Relaxed structures: SrRuO3

Biaxial strain was applied to SrRuO3 in the (001) plane. Positive strain is tensile. Indices refer to the conventional cell of the ordered crystal (I4/mcm). The atoms and the rest of the lattice relaxed, so that the only stress is the imposed one.

SrRuO3 (I4/mcm), -1.6% biaxial strain in the (001) plane, spin-polarized, relaxed in PBEsol (Quantum ESPRESSO):
{"group": "I4/mcm", "cell": {"a": 5.395, "c": 8.023}, "sites": [["O", "4a", 0, 0, 0.25], ["O", "8h", 0.1973, 0.3027, 0.5], ["Ru", "4c", 0, 0, 0], ["Sr", "4b", 0, 0.5, 0.25]]}

SrRuO3 (I4/mcm), -0.8% biaxial strain in the (001) plane, spin-polarized, relaxed in PBEsol (Quantum ESPRESSO):
{"group": "I4/mcm", "cell": {"a": 5.439, "c": 7.965}, "sites": [["O", "4a", 0, 0, 0.25], ["O", "8h", 0.2, 0.3, 0.5], ["Ru", "4c", 0, 0, 0], ["Sr", "4b", 0, 0.5, 0.25]]}

SrRuO3 (I4/mcm), +0.8% biaxial strain in the (001) plane, spin-polarized, relaxed in PBEsol (Quantum ESPRESSO):
{"group": "I4/mcm", "cell": {"a": 5.526, "c": 7.861}, "sites": [["O", "4a", 0, 0, 0.25], ["O", "8h", 0.2048, 0.2952, 0.5], ["Ru", "4c", 0, 0, 0], ["Sr", "4b", 0, 0.5, 0.25]]}

SrRuO3 (I4/mcm), +1.6% biaxial strain in the (001) plane, spin-polarized, relaxed in PBEsol (Quantum ESPRESSO):
{"group": "I4/mcm", "cell": {"a": 5.57, "c": 7.803}, "sites": [["O", "4a", 0, 0, 0.25], ["O", "8h", 0.2064, 0.2936, 0.5], ["Ru", "4c", 0, 0, 0], ["Sr", "4b", 0, 0.5, 0.25]]}

SrRuO3 (I4/mcm), +1.6% biaxial strain in the (001) plane, other dimensions held, spin-polarized, relaxed in PBEsol (Quantum ESPRESSO):
{"group": "I4/mcm", "cell": {"a": 5.57, "c": 7.912}, "sites": [["O", "4a", 0, 0, 0.25], ["O", "8h", 0.2059, 0.2941, 0.5], ["Ru", "4c", 0, 0, 0], ["Sr", "4b", 0, 0.5, 0.25]]}
